Computed properties of I4BrCl (C2)

This crystal was modelled from I2Br (C2) by replacing 50% of the Br by Cl in an ordered pattern.

Method
Structure relaxed by rVV10 in our DFT code. Also run on that structure: the hybrid HSE06+D3(BJ) (VASP) and the hybrid DSH+SOC (our DFT code).

Computing times, on virtual CPUs of a shared AMD EPYC server
Method | k-points | One run
rVV10 (our DFT code) | 4×4×4 | 1.9 min on 1 CPU
DSH+SOC (our DFT code) | 3×2×3 | 5.1 min on 8 CPUs
HSE06+D3(BJ) (VASP) | 3×2×3 | not given
One run is the wall time to compute the 12-atom cell from scratch, at fixed geometry with those k-points, plus any analysis of its bands, orbitals and charges, which differs between methods. One run of DSH+SOC (our DFT code) leaves out the run for its permittivity.

The formation energy's elemental references include the Br2 molecule and the I2 molecule. DSH is the doubly screened hybrid on PBE, with full exact exchange at short range, a share 1/ε∞ at long range, and a range that follows from the valence electrons' density. By the cell's electronic permittivity in r2SCAN, 1/ε∞ is 12.7%. The geometry comes from the rVV10 functional, which tends to make lattice constants too large, by up to about 3%.

Structure
{"space_group": "C2 (No. 5)", "abc_angstrom": [26.164, 5.021, 7.049], "angles": [90, 95.35, 90], "sites": [["Cl", "4c", 0.081, 0.5929, 0.2447], ["Br", "4c", 0.0835, 0.0786, 0.7675], ["I", "4c", 0.2473, 0.31, 0.2528], ["I", "2a", 0, 0.6226, 0], ["I", "2b", 0, 0.1178, 0.5], ["I", "4c", 0.1611, 0.948, 0.2339], ["I", "4c", 0.1649, 0.4325, 0.734]]}

Stability
At 0 K, rVV10 finds almost no stiffness against one strain, though rVV10 in the program VASP finds no imaginary vibration at the zone centre.

Properties
Property | Method and value
Band gap (eV) | rVV10 gives 0.96, HSE06+D3(BJ) gives 1.81, DSH+SOC gives 1.92
Formation energy (eV/atom) | rVV10 gives −0.513
Volume per atom (Å³) | rVV10 gives 38.41
Harmonic-mean electron mass (m_e) | rVV10 gives 0.842

In rVV10 the gap is indirect; the valence edge is mainly I p and Br p; the conduction edge is mainly I p. BEEF-vdW in the program VASP has no result, as it relaxes the crystal to another structure. Local-orbital LDA in the program SIESTA has no result, as it relaxes the crystal to another structure.